Tetragonal LiNaMoS4 from first principles

This crystal was built from LiAgMoO4 (I-4) by replacing Ag by Na, then replacing O by S.

We optimised the atoms and lattice with plane-wave r2SCAN in our DFT code, keeping the symmetry. We then ran the hybrid HSE06 (VASP) and the hybrid r2SCAN50 (VASP) on the result. For comparison we relaxed it with PBEsol (our DFT code).

Computing times, on virtual CPUs of a shared AMD EPYC server
Method | k-points | One run
r2SCAN (our DFT code) | 5×5×5 | 44 s on 1 CPU
PBEsol (our DFT code) | 5×5×5 | 30 s on 1 CPU
r2SCAN50 (VASP) | 3×3×3 | not given
HSE06 (VASP) | 3×3×3 | not given
One run is the wall time to compute the 7-atom cell from scratch, at fixed geometry with those k-points, plus any analysis of its bands, orbitals and charges, which differs between methods.

The r2SCAN50 k-mesh misses a band edge, which was reached by a step of 0.22 eV along the r2SCAN bands. The formation energy's elemental references include the S8 molecule. r2SCAN50 is a global hybrid on r2SCAN. r2SCAN50 typically makes a semiconductor's gap 2.2 eV too wide.

Property | Method and value
Band gap (eV) | r2SCAN gives 1.74, HSE06 gives 2.34, PBEsol gives 1.48, r2SCAN50 gives 4.80
Formation energy (eV/atom) | r2SCAN gives −0.937, PBEsol gives −0.746
Volume per atom (Å³) | r2SCAN gives 28.54, PBEsol gives 28.15
Harmonic-mean electron mass (m_e) | r2SCAN gives 1.354, PBEsol gives 1.318
Harmonic-mean hole mass (m_e) | r2SCAN gives 2.02, PBEsol gives 1.93
Mean electronic permittivity | r2SCAN gives 3.73, PBEsol gives 4.04
Highest TO phonon at Γ (cm⁻¹) | r2SCAN gives 476, PBEsol gives 475

In r2SCAN the gap is indirect; the valence edge is mainly S p; the conduction edge is mainly Mo d and S p.

At 0 K, r2SCAN finds a vibration that is very soft or unstable.

The crystal is tetragonal (I-4). Its primitive cell in extended XYZ format, in Å:
7
Lattice="-3.1195 3.1195 5.132 3.1195 -3.1195 5.132 3.1195 3.1195 -5.132" pbc="T T T"
Li 0 0 0
S -1.422 1.976 6.488
S 1.976 1.422 3.776
S 4.541 1.144 1.356
S 1.144 1.697 -1.356
Mo 3.119 0 2.566
Na 0 0 5.132

Na has 4 S at 2.79 Å; Li has 4 S at 2.46 Å; Mo has 4 S at 2.19 Å.